Relaxed structures: AlBP2

A uniaxial stress strained AlBP2 along [1-100]. Positive strain is tensile. The atoms and the rest of the lattice relaxed, so that the only stress is the imposed one.

AlBP2 (P3m1), relaxed in LDA (CP2K):
{"group": "P3m1", "cell": {"a": 3.465, "c": 5.941}, "sites": [["Al", "1c", "2/3", "1/3", 0.0061], ["B", "1a", 0, 0, 0.5052], ["P", "1a", 0, 0, 0.8362], ["P", "1c", "2/3", "1/3", 0.4025]]}

AlBP2 (P3m1), -3% uniaxial strain along [1-100], relaxed in PBEsol (Quantum ESPRESSO):
{"group": "Cm", "cell": {"a": 5.857, "b": 3.513, "c": 6.01, "beta": 90.16}, "sites": [["Al", "2a", 0.3316, 0, 0.0087], ["B", "2a", 0.1662, 0.5, 0.5048], ["P", "2a", 0.1707, 0.5, 0.8333], ["P", "2a", 0.3315, 0, 0.4033]]}

AlBP2 (P3m1), -3% uniaxial strain along [1-100], relaxed in PBE (VASP):
{"group": "Cm", "cell": {"a": 5.912, "b": 3.544, "c": 6.035, "beta": 90.21}, "sites": [["Al", "2a", 0.3321, 0, 0.007], ["B", "2a", 0.1656, 0.5, 0.5057], ["P", "2a", 0.1707, 0.5, 0.8346], ["P", "2a", 0.3316, 0, 0.4027]]}

AlBP2 (P3m1), -3% uniaxial strain along [1-100], relaxed in r2SCAN (VASP):
{"group": "Cm", "cell": {"a": 5.895, "b": 3.534, "c": 6.006, "beta": 90.18}, "sites": [["Al", "2a", 0.3319, 0, 0.0065], ["B", "2a", 0.1657, 0.5, 0.5059], ["P", "2a", 0.1705, 0.5, 0.836], ["P", "2a", 0.3318, 0, 0.4017]]}

AlBP2 (P3m1), -3% uniaxial strain along [1-100], relaxed in LDA (CP2K):
{"group": "Cm", "cell": {"a": 5.821, "b": 3.49, "c": 5.961, "beta": 90.17}, "sites": [["Al", "2a", 0.3318, 0, 0.0077], ["B", "2a", 0.1661, 0.5, 0.5051], ["P", "2a", 0.1706, 0.5, 0.8345], ["P", "2a", 0.3315, 0, 0.4027]]}

AlBP2 (P3m1), -1.5% uniaxial strain along [1-100], relaxed in PBEsol (Quantum ESPRESSO):
{"group": "Cm", "cell": {"a": 5.948, "b": 3.499, "c": 5.998, "beta": 90.08}, "sites": [["Al", "2a", 0.3326, 0, 0.0076], ["B", "2a", 0.1662, 0.5, 0.5049], ["P", "2a", 0.1686, 0.5, 0.8343], ["P", "2a", 0.3325, 0, 0.4032]]}

AlBP2 (P3m1), -1.5% uniaxial strain along [1-100], relaxed in PBE (VASP):
{"group": "Cm", "cell": {"a": 6.003, "b": 3.53, "c": 6.026, "beta": 90.1}, "sites": [["Al", "2a", 0.3327, 0, 0.0063], ["B", "2a", 0.1661, 0.5, 0.5057], ["P", "2a", 0.1685, 0.5, 0.8354], ["P", "2a", 0.3326, 0, 0.4026]]}

AlBP2 (P3m1), -1.5% uniaxial strain along [1-100], relaxed in r2SCAN (VASP):
{"group": "Cm", "cell": {"a": 5.986, "b": 3.521, "c": 5.997, "beta": 90.1}, "sites": [["Al", "2a", 0.3327, 0, 0.0057], ["B", "2a", 0.1661, 0.5, 0.5059], ["P", "2a", 0.1686, 0.5, 0.8368], ["P", "2a", 0.3327, 0, 0.4016]]}

AlBP2 (P3m1), -1.5% uniaxial strain along [1-100], relaxed in LDA (CP2K):
{"group": "Cm", "cell": {"a": 5.911, "b": 3.476, "c": 5.951, "beta": 90.08}, "sites": [["Al", "2a", 0.3326, 0, 0.0068], ["B", "2a", 0.1663, 0.5, 0.5052], ["P", "2a", 0.1685, 0.5, 0.8354], ["P", "2a", 0.3326, 0, 0.4026]]}

AlBP2 (P3m1), +1.5% uniaxial strain along [1-100], relaxed in PBEsol (Quantum ESPRESSO):
{"group": "Cm", "cell": {"a": 6.129, "b": 3.475, "c": 5.977, "beta": 90.1}, "sites": [["Al", "2a", 0.1661, 0.5, 0.006], ["B", "2a", 0.3327, 0, 0.505], ["P", "2a", 0.1661, 0.5, 0.4031], ["P", "2a", 0.3351, 0, 0.8359]]}

AlBP2 (P3m1), +1.5% uniaxial strain along [1-100], relaxed in PBE (VASP):
{"group": "Cm", "cell": {"a": 6.186, "b": 3.508, "c": 6.005, "beta": 90.11}, "sites": [["Al", "2a", 0.1661, 0.5, 0.0046], ["B", "2a", 0.3326, 0, 0.5059], ["P", "2a", 0.1662, 0.5, 0.4024], ["P", "2a", 0.335, 0, 0.8371]]}

AlBP2 (P3m1), +1.5% uniaxial strain along [1-100], relaxed in LDA (CP2K):
{"group": "Cm", "cell": {"a": 6.091, "b": 3.454, "c": 5.93, "beta": 90.09}, "sites": [["Al", "2a", 0.1661, 0.5, 0.0052], ["B", "2a", 0.3328, 0, 0.5053], ["P", "2a", 0.1662, 0.5, 0.4025], ["P", "2a", 0.335, 0, 0.837]]}

AlBP2 (P3m1), +3% uniaxial strain along [1-100], relaxed in PBEsol (Quantum ESPRESSO):
{"group": "Cm", "cell": {"a": 6.219, "b": 3.466, "c": 5.966, "beta": 90.2}, "sites": [["Al", "2a", 0.1656, 0.5, 0.0051], ["B", "2a", 0.332, 0, 0.5052], ["P", "2a", 0.1658, 0.5, 0.403], ["P", "2a", 0.3367, 0, 0.8368]]}

AlBP2 (P3m1), +3% uniaxial strain along [1-100], relaxed in PBE (VASP):
{"group": "Cm", "cell": {"a": 6.278, "b": 3.498, "c": 5.994, "beta": 90.25}, "sites": [["Al", "2a", 0.1657, 0.5, 0.0037], ["B", "2a", 0.3316, 0, 0.5061], ["P", "2a", 0.1661, 0.5, 0.4023], ["P", "2a", 0.3366, 0, 0.8379]]}

AlBP2 (P3m1), +3% uniaxial strain along [1-100], relaxed in r2SCAN (VASP):
{"group": "Cm", "cell": {"a": 6.26, "b": 3.488, "c": 5.967, "beta": 90.26}, "sites": [["Al", "2a", 0.1658, 0.5, 0.0032], ["B", "2a", 0.3315, 0, 0.5064], ["P", "2a", 0.1661, 0.5, 0.4011], ["P", "2a", 0.3366, 0, 0.8392]]}

AlBP2 (P3m1), +3% uniaxial strain along [1-100], relaxed in LDA (CP2K):
{"group": "Cm", "cell": {"a": 6.181, "b": 3.445, "c": 5.919, "beta": 90.2}, "sites": [["Al", "2a", 0.1656, 0.5, 0.0043], ["B", "2a", 0.332, 0, 0.5055], ["P", "2a", 0.1659, 0.5, 0.4023], ["P", "2a", 0.3365, 0, 0.8378]]}

AlBP2 (P3m1), +3% uniaxial strain along [1-100], other dimensions held, relaxed in PBEsol (Quantum ESPRESSO):
{"group": "Cm", "cell": {"a": 6.219, "b": 3.486, "c": 5.989, "beta": 90.0}, "sites": [["Al", "2a", 0.1654, 0.5, 0.9953], ["B", "2a", 0.3323, 0, 0.4945], ["P", "2a", 0.1662, 0.5, 0.5972], ["P", "2a", 0.3361, 0, 0.1631]]}

AlBP2 (P3m1), +3% uniaxial strain along [1-100], other dimensions held, relaxed in PBE (VASP):
{"group": "Cm", "cell": {"a": 6.278, "b": 3.519, "c": 6.015, "beta": 90.0}, "sites": [["Al", "2a", 0.1655, 0.5, 0.9966], ["B", "2a", 0.332, 0, 0.4935], ["P", "2a", 0.1665, 0.5, 0.5978], ["P", "2a", 0.336, 0, 0.162]]}

AlBP2 (P3m1), +3% uniaxial strain along [1-100], other dimensions held, relaxed in r2SCAN (VASP):
{"group": "Cm", "cell": {"a": 6.26, "b": 3.509, "c": 5.988, "beta": 90.0}, "sites": [["Al", "2a", 0.1655, 0.5, 0.9971], ["B", "2a", 0.3319, 0, 0.4932], ["P", "2a", 0.1666, 0.5, 0.599], ["P", "2a", 0.336, 0, 0.1607]]}

AlBP2 (P3m1), +3% uniaxial strain along [1-100], other dimensions held, relaxed in LDA (CP2K):
{"group": "Cm", "cell": {"a": 6.181, "b": 3.465, "c": 5.941, "beta": 90.0}, "sites": [["Al", "2a", 0.1654, 0.5, 0.996], ["B", "2a", 0.3323, 0, 0.4942], ["P", "2a", 0.1663, 0.5, 0.5978], ["P", "2a", 0.336, 0, 0.1621]]}
